Hf6MoAl (I4/mmm)

The starting structure is a calculated one from the Alexandria database (agm005825233).

Method
r2SCAN: meta-GGA DFT (our DFT code), gave the structure
HSE06: hybrid DFT (our DFT code), at the r2SCAN geometry
PBEsol: plane-wave DFT (our DFT code), relaxed for itself
MACE-MPA-0: machine-learned potential, relaxed for itself

Computing times, on virtual CPUs of a shared AMD EPYC server
Method | k-points | One run
r2SCAN (our DFT code) | 8×8×8 | 1.8 min on 1 CPU
r2SCAN (VASP) | 8×8×8 | not given
PBEsol (our DFT code) | 8×8×8 | 82 s on 2 CPUs
r2SCAN+rVV10+SOC (our DFT code) | 8×8×8 | 2.2 min on 2 CPUs
HSE06 (our DFT code) | 8×8×8 | 83 s on 16 CPUs
HSEsol (our DFT code) | 8×8×8 | 72 s on 16 CPUs
MACE-MPA-0 | n/a | under 1 s on 1 CPU
One run is the wall time to compute the 8-atom cell from scratch, at fixed geometry with those k-points, plus any analysis of its bands, orbitals and charges, which differs between methods.

HSE06 tends to make a metal's bands too wide and its moments too large, so a GGA is often nearer to measurement. The density of states is a broadened average over interpolated bands, and can be 20% or more from the value at the Fermi level itself.

Properties
Property | Method and value
Formation energy (eV/atom) | r2SCAN gives −0.116, PBEsol gives −0.105, MACE-MPA-0 gives −0.092
Volume per atom (Å³) | r2SCAN gives 20.38, PBEsol gives 19.75, MACE-MPA-0 gives 20.30
Bulk modulus (GPa) | PBEsol gives 126, MACE-MPA-0 gives 126
Density of states at E_F (states/eV per atom) | r2SCAN gives 0.76, HSE06 gives 0.58, PBEsol gives 0.80
Shear modulus (GPa) | PBEsol gives 55, MACE-MPA-0 gives 45
Debye temperature from elasticity (K) | PBEsol gives 258, MACE-MPA-0 gives 235
Highest phonon at Γ (cm⁻¹) | PBEsol gives 313, MACE-MPA-0 gives 240

It has no band gap in r2SCAN, and the states at the Fermi level are mainly Hf d. It has none in HSE06 or HSEsol either.

Stability
At 0 K, PBEsol finds no imaginary vibration at the zone centre.

Structure
The crystal is tetragonal (I4/mmm). Its primitive cell in extended XYZ format, in Å:
8
Lattice="-4.5662 0 0 0 4.5662 0 2.2831 -2.2831 -7.8183" pbc="T T T"
Al -2.283 2.283 0
Mo 0 0 0
Hf -2.283 2.283 -3.918
Hf 0 0 -3.901
Hf -2.283 0 -6.054
Hf 0 2.283 -1.764
Hf 0 2.283 -6.054
Hf -2.283 0 -1.764